Computed properties of YSc2AlN4 (Pm)

This crystal was modelled from YGa2AlN4 (Pm; itself made from GaAlN2 by substitution) by replacing Ga by Sc.

We optimised the atoms and lattice with plane-wave PBEsol in VASP, keeping the symmetry. We then ran G0W0@PBEsol (VASP) and LAK (VASP) on the result. For comparison we relaxed it with the machine-learned potential PET-OMAD-S.

Computing times, on virtual CPUs of a shared server
Method | k-points | One run
PBEsol (VASP) | 5×7×4 | 5 min on 1 CPU
LAK (VASP) | 5×7×4 | 6.9 min on 2 CPUs
G0W0@PBEsol (VASP) | 2×3×2 | 15 min on 8 CPUs
PET-OMAD-S | n/a | under 1 s on 1 CPU
One run is the wall time to compute the 8-atom cell from scratch, at fixed geometry with those k-points, plus any analysis of its bands, orbitals and charges, which differs between methods.

The G0W0@PBEsol gap is rough, as its k-mesh is coarse. In PBEsol, the conduction edge lies off the points of symmetry and was only roughly located, which at times puts the electron mass 10% or more off.

The crystal is monoclinic (Pm). Its primitive cell in POSCAR format:
YSc2AlN4
1.0
0 4.7281 0.0311
3.5481 0 0
0 0.057 -6.3921
N Al Sc Y
4 1 2 1
Direct
0.0792 0 0.299
0.6108 0 0.9982
0.0816 0.5 0.8659
0.5568 0.5 0.5022
0.019 0 0.0046
0.539 0 0.3155
0.5394 0.5 0.8433
0.0468 0.5 0.5046

Y has 5 N at 2.21 to 2.41 Å; Sc has 5 N at 2.06 to 2.57 Å; Al has 4 N at 1.90 to 2.01 Å.

At 0 K, PBEsol finds no imaginary vibration at the zone centre.

Property | Method and value
Band gap (eV) | PBEsol gives 1.54, G0W0@PBEsol gives 2.56, LAK gives 2.21
Formation energy (eV/atom) | PBEsol gives −1.659, PET-OMAD-S gives −1.657
Volume per atom (Å³) | PBEsol gives 13.41, PET-OMAD-S gives 13.36
Bulk modulus (GPa) | PET-OMAD-S gives 145
Harmonic-mean electron mass (m_e) | PBEsol gives 0.698, LAK gives 0.725
Harmonic-mean hole mass (m_e) | PBEsol gives 0.52, LAK gives 0.57
Highest TO phonon at Γ (cm⁻¹) | PBEsol gives 682, PET-OMAD-S gives 672

In PBEsol the gap is indirect; the valence edge is mainly N p; the conduction edge is mainly Sc d and Y d. PBE in the program GPAW has no result, as it didn't converge within the allowed steps.